Relaxed structures: AgHgSBr

The amount of Au in AgHgSBr was varied, by putting it in place of one Hg atom (site 1 of 2) in cells of 32 and 16 atoms. In each cell the atoms and the lattice relaxed.

AgHgSBr (Pmma), relaxed in r2SCAN:
{"group": "Pmma", "cell": {"a": 9.634, "b": 4.669, "c": 9.669}, "sites": [["Ag", "4i", 0.0866, 0, 0.2898], ["Br", "2e", 0.25, 0, 0.0251], ["Br", "2e", 0.25, 0, 0.5183], ["Hg", "2b", 0, 0.5, 0], ["Hg", "2f", 0.25, 0.5, 0.7308], ["S", "4j", 0.0033, 0.5, 0.7537]]}

AgHgSBr (Pmma), relaxed in PBEsol:
{"group": "Pmma", "cell": {"a": 9.517, "b": 4.538, "c": 9.65}, "sites": [["Ag", "4i", 0.0927, 0, 0.2888], ["Br", "2e", 0.25, 0, 0.0274], ["Br", "2e", 0.25, 0, 0.5179], ["Hg", "2b", 0, 0.5, 0], ["Hg", "2f", 0.25, 0.5, 0.7272], ["S", "4j", 0.0013, 0.5, 0.7539]]}

AgHgSBr (Pmma), relaxed in HSE06:
{"group": "Pmma", "cell": {"a": 10.114, "b": 4.642, "c": 9.611}, "sites": [["Ag", "4i", 0.08, 0, 0.2932], ["Br", "2e", 0.25, 0, 0.0418], ["Br", "2e", 0.25, 0, 0.5108], ["Hg", "2b", 0, 0.5, 0], ["Hg", "2f", 0.25, 0.5, 0.7327], ["S", "4j", 0.0159, 0.5, 0.7543]]}

Au substituting for Hg (site 1 of 2) in AgHgSBr (Pmma), 12.5% Au, relaxed in r2SCAN:
{"group": "C2/m", "cell": {"a": 17.858, "b": 8.976, "c": 10.703, "beta": 90.92}, "sites": [["Ag", "8j", 0.1135, 0.2428, 0.0896], ["Ag", "8j", 0.1696, 0.2512, 0.4503], ["Au", "2a", 0, 0, 0], ["Br", "8j", 0.015, 0.2598, 0.2782], ["Br", "8j", 0.2437, 0.2495, 0.2383], ["Hg", "2b", 0, 0.5, 0], ["Hg", "2c", 0, 0, 0.5], ["Hg", "2d", 0, 0.5, 0.5], ["Hg", "4i", 0.1334, 0, 0.7555], ["Hg", "4i", 0.1378, 0.5, 0.7589], ["S", "4i", 0.1279, 0, 0.9774], ["S", "4i", 0.1313, 0.5, 0.9836], ["S", "4i", 0.1323, 0, 0.5319], ["S", "4i", 0.1331, 0.5, 0.535]]}

Au substituting for Hg (site 1 of 2) in AgHgSBr (Pmma), 12.5% Au, relaxed in PBEsol:
{"group": "C2/m", "cell": {"a": 17.533, "b": 8.77, "c": 10.623, "beta": 91.1}, "sites": [["Ag", "8j", 0.1075, 0.2438, 0.0887], ["Ag", "8j", 0.1706, 0.2512, 0.4491], ["Au", "2a", 0, 0, 0], ["Br", "8j", 0.0132, 0.2589, 0.2809], ["Br", "8j", 0.2411, 0.2484, 0.2357], ["Hg", "2b", 0, 0.5, 0], ["Hg", "2c", 0, 0, 0.5], ["Hg", "2d", 0, 0.5, 0.5], ["Hg", "4i", 0.1359, 0, 0.7567], ["Hg", "4i", 0.1406, 0.5, 0.7605], ["S", "4i", 0.1303, 0, 0.9799], ["S", "4i", 0.1337, 0.5, 0.9866], ["S", "4i", 0.1345, 0, 0.5319], ["S", "4i", 0.1353, 0.5, 0.535]]}

Au substituting for Hg (site 1 of 2) in AgHgSBr (Pmma), 12.5% Au, relaxed in HSE06 (doubtful: it relaxed to a cell whose proportions differ from the given one's by over 8%):
{"group": "C2/m", "cell": {"a": 18.991, "b": 9.041, "c": 10.482, "beta": 90.58}, "sites": [["Ag", "8j", 0.1368, 0.2538, 0.906], ["Ag", "8j", 0.1557, 0.2502, 0.5642], ["Au", "2b", 0, 0.5, 0], ["Br", "8j", 0.0252, 0.2386, 0.7293], ["Br", "8j", 0.2485, 0.248, 0.2469], ["Hg", "2a", 0, 0, 0], ["Hg", "2c", 0, 0, 0.5], ["Hg", "2d", 0, 0.5, 0.5], ["Hg", "4i", 0.1287, 0.5, 0.2424], ["Hg", "4i", 0.1337, 0, 0.2452], ["S", "4i", 0.1197, 0.5, 0.0171], ["S", "4i", 0.1234, 0, 0.0181], ["S", "4i", 0.1237, 0.5, 0.4687], ["S", "4i", 0.1248, 0, 0.4705]]}

Au substituting for Hg (site 1 of 2) in AgHgSBr (Pmma), 25% Au, relaxed in r2SCAN:
16
Lattice="0 -4.4442 0 -10.8324 0 0.18 0.163 0 -8.7282" pbc="T T T"
Br -7.569 0 -8.338
Ag -9.832 0 -6.834
S -0.094 -2.222 -6.432
S -4.881 -2.222 -6.271
Hg -2.478 -2.222 -6.292
Ag -5.906 0 -5.675
Br -8.226 0 -4.445
Br -2.443 0 -4.103
Ag -4.763 0 -2.873
Hg -8.191 -2.222 -2.256
S -5.788 -2.222 -2.277
S -10.575 -2.222 -2.116
Ag -0.837 0 -1.715
Br -3.1 0 -0.211
Au 0 -2.222 0
Hg -5.416 -2.222 0.09

Au substituting for Hg (site 1 of 2) in AgHgSBr (Pmma), 25% Au, relaxed in PBEsol:
16
Lattice="0 -4.3616 0 -10.6996 0 0.1774 0.1611 0 -8.6015" pbc="T T T"
Br -7.463 0 -8.222
Ag -9.71 0 -6.771
S -0.058 -2.181 -6.307
S -4.832 -2.181 -6.151
Hg -2.437 -2.181 -6.163
Ag -5.838 0 -5.581
Br -8.141 0 -4.402
Br -2.397 0 -4.022
Ag -4.701 0 -2.844
Hg -8.102 -2.181 -2.261
S -5.707 -2.181 -2.273
S -10.48 -2.181 -2.117
Ag -0.828 0 -1.653
Br -3.076 0 -0.202
Au 0 -2.181 0
Hg -5.35 -2.181 0.089
